Relaxed structures: Ga3AlO6

The Al and Ga atoms of Ga3AlO6 were arranged in different patterns on the sites that they share. All patterns used one cell of 20 atoms with 8 of these sites, and the atoms and the lattice relaxed.

Ga3AlO6 (R32), R32 order with 50% unlike pairs, relaxed in PBEsol (Quantum ESPRESSO):
{"group": "R32", "cell": {"a": 4.95, "c": 26.706}, "sites": [["Al", "6c", 0, 0, 0.1982], ["Ga", "6c", 0, 0, 0.0539], ["Ga", "6c", 0, 0, 0.3027], ["Ga", "6c", 0, 0, 0.4487], ["O", "9d", 0, 0.6981, 0], ["O", "9e", 0, 0.6835, 0.5], ["O", "18f", 0.0008, 0.2983, 0.7516]]}

Ga3AlO6 (R32), R32 order with 38% unlike pairs, relaxed in PBEsol (Quantum ESPRESSO):
{"group": "R32", "cell": {"a": 4.95, "c": 26.715}, "sites": [["Al", "6c", 0, 0, 0.4491], ["Ga", "6c", 0, 0, 0.0536], ["Ga", "6c", 0, 0, 0.1973], ["Ga", "6c", 0, 0, 0.3025], ["O", "9d", 0, 0.302, 0], ["O", "9e", 0, 0.2939, 0.5], ["O", "18f", 0.0115, 0.6964, 0.249]]}

Ga3AlO6 (R-3), relaxed in PBEsol (Quantum ESPRESSO):
{"group": "R-3", "cell": {"a": 4.948, "c": 26.745}, "sites": [["Al", "6c", 0, 0, 0.1749], ["Ga", "6c", 0, 0, 0.0725], ["Ga", "6c", 0, 0, 0.3224], ["Ga", "6c", 0, 0, 0.4298], ["O", "18f", 0.0001, 0.3022, 0.3756], ["O", "18f", 0.01, 0.3097, 0.8731]]}
